SnC3O8 (Cmmm)

SnC3O8 was built from SnSi3O8 (Cmmm; itself made from SiO2 by substitution) by replacing Si by C.

Method
Structure relaxed by PBEsol in the program GPAW. Also run on that structure: LAK (VASP).

Computing times, on virtual CPUs of a shared server
Method | k-points | One run
PBEsol (GPAW) | 6×6×5 | 3.2 min on 2 CPUs
LAK (VASP) | 6×6×5 | not given
One run is the wall time to compute the 12-atom cell from scratch, at fixed geometry with those k-points, plus any analysis of its bands, orbitals and charges, which differs between methods.

A machine-learned potential finds that this structure, once disturbed, distorts and gains at least 1225 meV per atom. The formation energy's elemental references include diamond-cubic C.

Properties
Property | PBEsol | LAK
Band gap (eV) | 0.00 | 0.12
Formation energy (eV/atom) | 0.109 | n/a
Volume per atom (Å³) | 9.15 | n/a

It has no band gap in PBEsol. The machine-learned potential MACE-MPA-0 has no result, as it relaxes the crystal to another structure.

Stability
In PBEsol it is unstable against its elements.

Structure
The crystal is orthorhombic (Cmmm). Its primitive cell in POSCAR format:
SnC3O8
1.0
3.1964 -3.3756 0
3.1964 3.3756 0
0 0 5.0884
O C Sn
8 3 1
Direct
0.3529 0.6471 0
0.1717 0.1717 0.1951
0.6471 0.3529 0
0.8283 0.8283 0.1951
0.3349 0.6651 0.5
0.1717 0.1717 0.8049
0.6651 0.3349 0.5
0.8283 0.8283 0.8049
0.5 0.5 0.2035
0 0 0
0.5 0.5 0.7965
0 0 0.5

Sn has 6 O at 1.90 to 2.26 Å; C has 4 O at 1.43 to 1.88 Å.